Crystal record: Sn2Mo2S7Se (P3m1)

This crystal was modelled from Sn4S7Se (P3m1; itself made from SnS2 by substitution) by replacing 50% of the Sn by Ge in an ordered pattern, then replacing Ge by Mo.

How was it computed?
The geometry is from rev-vdW-DF2 (VASP, 500 eV cutoff) under symmetry constraints.

Computing times, on virtual CPUs of a shared server
Method | k-points | One run
rev-vdW-DF2 (VASP) | 11×11×2 | not given
r2SCAN (GPAW) | 11×11×2 | 18 min on 8 CPUs
One run is the wall time to compute the 12-atom cell from scratch, at fixed geometry with those k-points, plus any analysis of its bands, orbitals and charges, which differs between methods.

A machine-learned potential finds that this structure, once disturbed, distorts and gains at least 73 meV per atom. The formation energy's elemental references include the S8 molecule.

Where are the atoms?
Trigonal, P3m1 (No. 156), with a = 3.497 Å, c = 23.269 Å
S 1b (1/3, 2/3, 0.0595), 1c (2/3, 1/3, 0.1782), 1c (2/3, 1/3, 0.4421), 1b (1/3, 2/3, 0.5646), 1c (2/3, 1/3, 0.6843), 1b (1/3, 2/3, 0.8175), 1c (2/3, 1/3, 0.9370)
Se 1b (1/3, 2/3, 0.3190)
Mo 1a (0, 0, 0.9983), 1a (0, 0, 0.5035)
Sn 1a (0, 0, 0.2450), 1a (0, 0, 0.7509)

Mo has 6 S at 2.47 Å.

What does the calculation predict?
Property | rev-vdW-DF2
Formation energy (eV/atom) | −0.497
Volume per atom (Å³) | 20.54

It has no band gap in rev-vdW-DF2.